CoBC12P (Ima2)

The starting structure is that of LiB12CP (Ima2), with Li replaced by Co, C replaced by B, and B replaced by C.

VASP relaxed the atoms and the lattice in PBE, with PBE PAW potentials (B, C, P, Co), a 520 eV cutoff, Gaussian smearing of 0.1 eV and 5×5×5 k-points along the computed cell's own vectors. The spins are collinear and spin–orbit coupling is left out, so no moment has an orbital part. An atom's moment is the part within a sphere round it, so the atoms' moments needn't add up to the cell's. In a test, such moments on V to Ni lay typically 0.2 to 0.4 μB from measured ordered moments. In a test, a search of spin orders like the one below ended with antiparallel spins for three in four known antiferromagnets, and with parallel ones for seven in eight ferromagnets.

Computing times, on virtual CPUs of a shared server
Method | k-points | Work | Runs | Total CPU time
PBE (VASP) | 5×5×5 | 1 cell of 30 atoms, relaxed | 7 | 3.4 h
A total includes any relaxation, mostly from another method's geometry, and further runs for band edges, spin states, other properties or references, whose cells and meshes can differ.

The atoms moved far, or the cell changed much in shape, as it relaxed. So its bonds may not be those of the starting structure. The PBE formation energy is against the pure elements, each relaxed by the same method, and has no fitted corrections. In a test on known compounds, such values lay typically 0.05 eV per atom from measured enthalpies, and over 0.18 in one case of ten.

The crystal is orthorhombic (Ima2). Its 30-atom cell in POSCAR format:
CoBC12P
1.0
-2.9213 4.2836 4.5134
2.9213 -4.2836 4.5134
2.9213 4.2836 -4.5134
B C P Co
2 24 2 2
Direct
0.7917 0.8692 0.4224
0.4468 0.3692 0.5776
0.5819 0.1573 0.9246
0.2328 0.6573 0.0754
0.4243 0.8467 0.0777
0.769 0.3467 0.9223
0.6736 0.9431 0.2305
0.7126 0.4431 0.7695
0.3344 0.0566 0.7778
0.2788 0.5566 0.2222
0.7726 0.2371 0.356
0.881 0.4165 0.644
0.881 0.7371 0.9645
0.7726 0.9165 0.0355
0.2313 0.7573 0.6431
0.1141 0.5882 0.3569
0.1141 0.2573 0.026
0.2313 0.0882 0.974
0.4011 0.1457 0.2132
0.9325 0.1878 0.7867
0.9325 0.6457 0.2447
0.4011 0.6878 0.7553
0.605 0.8656 0.803
0.0626 0.802 0.197
0.0626 0.3656 0.7605
0.605 0.302 0.2394
0.2264 0.1531 0.5734
0.5797 0.6531 0.4266
0.8957 0.2509 0.1448
0.1061 0.7509 0.8552

Spin moments in μB, in the same order of atoms:
PBE: 0.00 0.00 0.00 0.00 0.00 0.00 −0.01 0.01 0.01 −0.01 0.01 −0.01 −0.01 0.01 −0.01 0.01 0.01 −0.01 0.00 0.00 0.00 0.00 0.00 0.00 0.00 0.00 0.00 0.00 0.61 −0.60

Property | Method and value
Net spin moment of the 30-atom cell | PBE gives 0.00 μB
Formation energy | PBE gives 0.878 eV/atom
Volume | PBE gives 7.53 Å³ per atom

In PBE the state given has antiparallel spins that cancel, and no gap or one of under 0.1 eV. Its spins started with sizes of 2.5 μB on Co. The crystal was first relaxed from a start with parallel spins, and one other pattern of signs was then tried at that geometry. That lay 27 meV per atom of Co below the first state, so it was relaxed in its turn and is the one given. The first had parallel spins, with a net moment of 1.51 μB for this cell. An order that wasn't tried may lie lower. The relaxation kept the symmetry of the atoms and their starting spins. Any distortions of under 0.02 Å were then averaged out.

As the formation energy is positive, the crystal is unstable against its elements in this method.